Crystal record: ZrNbMo2SiGe (P21)

ZrNbMo2SiGe was derived from HfMoSi (Pnma) by replacing 50% of the Hf by Zr in an ordered pattern, then replacing Hf by Nb, then making a 2 + 2 superlattice of Si and Ge (100) planes (on the ordered crystal's own axes).

How was it computed?
Structure relaxed by r2SCAN in our DFT code. Relaxed separately: the hybrid HSE06 (our DFT code).

Computing times, on virtual CPUs of a shared AMD EPYC server
Method | k-points | One run
r2SCAN (our DFT code) | 5×5×4 | 4.4 min on 2 CPUs
r2SCAN (GPAW) | 5×5×4 | not given
r2SCAN+D3(BJ)-ATM (our DFT code) | 5×5×4 | 2.1 min on 2 CPUs
HISS (our DFT code) | 5×5×4 | 2.8 min on 12 CPUs
HSE06 (our DFT code) | 5×5×4 | 2.7 min on 12 CPUs
One run is the wall time to compute the 24-atom cell from scratch, at fixed geometry with those k-points, plus any analysis of its bands, orbitals and charges, which differs between methods.

HSE06 tends to make a metal's bands too wide and its moments too large, so a GGA is often nearer to measurement. The density of states is a broadened average over interpolated bands, and can be 20% or more from the value at the Fermi level itself. The k-mesh alone can make changes of about 3% in the density of states, so its trend here is hardly resolved.

What does the calculation predict?
Formation energy (eV/atom): r2SCAN gives −0.564, HSE06 gives −0.606
Volume per atom (Å³): r2SCAN gives 16.47, HSE06 gives 16.26
Density of states within 0.4 eV of E_F (states/eV per atom): r2SCAN gives 0.57, HSE06 gives 0.46

It has no band gap in r2SCAN, and the states at the Fermi level are mainly Mo d and Nb d. It has none in HISS or HSE06 either.

What is known of its stability?
At 0 K, the machine-learned potential PET-MAD-S 1.6 finds no imaginary vibration at the zone centre.

Where are the atoms?
data_ZrNbMo2SiGe
_symmetry_space_group_name_H-M 'P21'
_symmetry_Int_Tables_number 4
_cell_length_a 6.899
_cell_length_b 8.212
_cell_length_c 6.976
_cell_angle_alpha 90
_cell_angle_beta 90.01
_cell_angle_gamma 90
loop_
_atom_site_label
_atom_site_fract_x
_atom_site_fract_y
_atom_site_fract_z
Ge1 0.5035 0.1391 0.3748
Si1 0.4973 0.6387 0.1245
Si2 0.0103 0.8593 0.1243
Ge2 0.0079 0.8586 0.6253
Mo1 0.619 0.4409 0.3703
Mo2 0.3812 0.9377 0.1207
Mo3 0.1154 0.0634 0.8784
Mo4 0.1161 0.0596 0.371
Zr1 0.2929 0.3323 0.6281
Zr2 0.2934 0.3345 0.1222
Nb1 0.7945 0.1667 0.1205
Nb2 0.2064 0.6692 0.37